Relaxed structures: Sc2HfPd3Ge3

Films of Sc2HfPd3Ge3 with (110) faces were cut to different thicknesses. Each has the bulk's composition, and bare surfaces. Indices refer to the conventional cell of the ordered crystal (Amm2). On the hexagonal axes of the simpler crystal in which Sc and Hf aren't told apart, (110) is of the type {10-12}. The in-plane lattice was held at the bulk's, and all atoms relaxed.

The (110) surface of Sc2HfPd3Ge3 (Amm2), 3.7 Å film, relaxed in r2SCAN:
18
Lattice="6.7726 0 0 0 12.32 0 0 0 16.3648" pbc="T T F"
Ge 4.872 5.525 6.618
Sc 3.585 2.997 6.754
Ge 4.831 9.882 6.86
Hf 0.748 5.481 7.239
Pd 2.357 10.318 7.4
Ge 1.065 2.875 7.498
Sc 3.537 7.792 7.979
Pd 6.519 11.495 7.991
Pd 2.239 0.765 8.134
Pd 5.626 3.543 8.231
Pd 3.133 5.132 8.374
Sc 0.15 8.835 8.386
Ge 4.451 1.433 8.867
Pd 5.743 6.309 8.965
Hf 4.134 11.146 9.126
Ge 1.445 6.746 9.505
Sc 0.199 1.31 9.61
Ge 1.485 11.102 9.747

The (110) surface of Sc2HfPd3Ge3 (Amm2), 3.7 Å film, relaxed in PBEsol:
18
Lattice="6.7044 0 0 0 12.1954 0 0 0 16.3648" pbc="T T F"
Sc 3.566 3.005 6.714
Ge 4.791 5.531 6.657
Ge 4.76 9.776 6.794
Hf 0.759 5.48 7.274
Pd 2.312 10.2 7.375
Ge 1.139 2.906 7.675
Pd 6.441 11.415 7.914
Sc 3.459 7.731 8.013
Pd 2.226 0.721 8.13
Pd 5.578 3.543 8.235
Sc 0.107 8.728 8.351
Pd 3.089 5.044 8.451
Ge 4.491 1.358 8.69
Pd 5.664 6.259 8.989
Hf 4.111 10.979 9.091
Ge 1.408 6.684 9.571
Sc 0.214 1.259 9.651
Ge 1.439 10.928 9.708

The (110) surface of Sc2HfPd3Ge3 (Amm2), 5.5 Å film, relaxed in r2SCAN:
27
Lattice="6.7726 0 0 0 12.32 0 0 0 18.1963" pbc="T T F"
Ge 4.712 9.764 6.64
Sc 3.667 3.441 6.808
Pd 2.305 10.153 7.102
Ge 5.028 5.945 7.286
Pd 6.41 11.484 7.359
Ge 4.814 1.118 7.513
Hf 0.888 5.529 7.723
Pd 2.297 0.662 7.772
Ge 1.336 2.942 8.091
Sc 3.339 7.953 8.278
Sc 6.601 8.692 8.415
Pd 5.655 3.447 8.45
Pd 3.164 4.925 9.098
Ge 1.287 11.085 9.098
Hf 4.251 11.085 9.098
Pd 5.655 6.403 9.746
Sc 6.601 1.158 9.782
Sc 3.339 1.897 9.918
Ge 1.336 6.908 10.105
Pd 2.297 9.188 10.425
Hf 0.888 4.321 10.473
Ge 4.814 8.732 10.684
Pd 6.41 10.686 10.837
Ge 5.028 3.905 10.91
Pd 2.305 12.017 11.094
Sc 3.667 6.409 11.388
Ge 4.712 0.086 11.556

The (110) surface of Sc2HfPd3Ge3 (Amm2), 5.5 Å film, relaxed in PBEsol:
27
Lattice="6.7044 0 0 0 12.1954 0 0 0 18.1963" pbc="T T F"
Ge 4.659 9.65 6.654
Sc 3.611 3.424 6.796
Pd 2.264 10.025 7.104
Ge 4.988 5.906 7.298
Pd 6.353 11.364 7.363
Ge 4.781 1.116 7.522
Hf 0.909 5.493 7.735
Pd 2.281 0.64 7.75
Ge 1.299 2.894 8.052
Sc 3.281 7.865 8.301
Pd 5.587 3.433 8.435
Sc 6.552 8.594 8.406
Pd 3.15 4.875 9.098
Ge 1.283 10.973 9.098
Hf 4.207 10.973 9.098
Sc 6.552 1.156 9.79
Pd 5.587 6.317 9.762
Sc 3.281 1.885 9.896
Ge 1.299 6.856 10.145
Pd 2.281 9.11 10.446
Hf 0.909 4.257 10.462
Ge 4.781 8.634 10.675
Pd 6.353 10.582 10.834
Ge 4.988 3.844 10.898
Pd 2.264 11.921 11.093
Sc 3.611 6.327 11.4
Ge 4.659 0.1 11.542

The (110) surface of Sc2HfPd3Ge3 (Amm2), 7.3 Å film, relaxed in r2SCAN:
36
Lattice="6.7726 0 0 0 12.32 0 0 0 20.0279" pbc="T T F"
Ge 4.683 9.62 6.466
Ge 5.182 6.659 6.633
Pd 2.322 10.119 6.967
Sc 3.965 3.923 7.192
Pd 6.358 11.454 7.378
Hf 0.54 5.402 7.62
Ge 4.856 1.274 7.755
Pd 2.399 0.695 8.127
Sc 3.209 7.815 8.079
Ge 1.545 3.044 8.24
Sc 6.628 8.654 8.174
Pd 5.865 3.435 8.965
Ge 1.355 10.93 9.025
Hf 4.271 11.036 8.954
Pd 5.466 6.255 9.341
Pd 2.934 5.012 9.353
Ge 1.258 6.88 9.739
Sc 0.058 1.026 9.803
Sc 3.445 2.046 10.225
Ge 4.644 8.512 10.289
Pd 2.08 9.137 10.687
Pd 6.321 10.38 10.674
Ge 4.741 4.462 11.003
Hf 0.885 4.356 11.074
Pd 2.478 11.957 11.063
Ge 4.931 0.028 11.788
Pd 5.785 2.377 11.901
Sc 3.241 6.739 11.853
Sc 6.595 7.578 11.948
Ge 1.469 1.798 12.273
Hf 3.926 9.991 12.408
Pd 2.971 3.938 12.65
Sc 0.579 11.47 12.836
Pd 5.709 5.273 13.061
Ge 1.795 8.733 13.395
Ge 1.296 5.772 13.562

The (110) surface of Sc2HfPd3Ge3 (Amm2), 7.3 Å film, relaxed in PBEsol:
36
Lattice="6.7044 0 0 0 12.1954 0 0 0 20.0279" pbc="T T F"
Ge 4.659 9.812 6.521
Sc 3.766 3.462 6.94
Ge 4.839 6.095 6.917
Pd 2.299 10.177 7.027
Pd 6.379 11.405 7.442
Hf 0.657 5.382 7.539
Ge 4.822 1.16 7.787
Sc 3.216 7.929 8.046
Pd 2.334 0.646 8.097
Sc 6.541 8.546 8.121
Ge 1.409 2.968 8.253
Pd 5.672 3.415 8.836
Pd 3.09 4.983 8.931
Ge 1.302 10.796 9.139
Hf 4.311 10.947 9.127
Pd 5.568 6.229 9.44
Ge 1.361 6.791 9.707
Sc 0.034 1.046 9.869
Sc 3.386 1.995 10.159
Ge 4.713 8.446 10.321
Pd 2.216 9.007 10.587
Hf 0.958 4.29 10.901
Ge 4.655 4.44 10.889
Pd 6.442 10.254 11.097
Pd 2.32 11.821 11.192
Ge 4.761 0.073 11.774
Pd 5.687 2.396 11.931
Sc 3.189 6.69 11.907
Sc 6.568 7.308 11.981
Ge 1.47 1.881 12.241
Hf 4.009 9.855 12.489
Pd 3.027 3.831 12.586
Pd 5.652 5.06 13.001
Ge 1.487 9.142 13.111
Sc 0.413 11.775 13.088
Ge 1.307 5.425 13.507
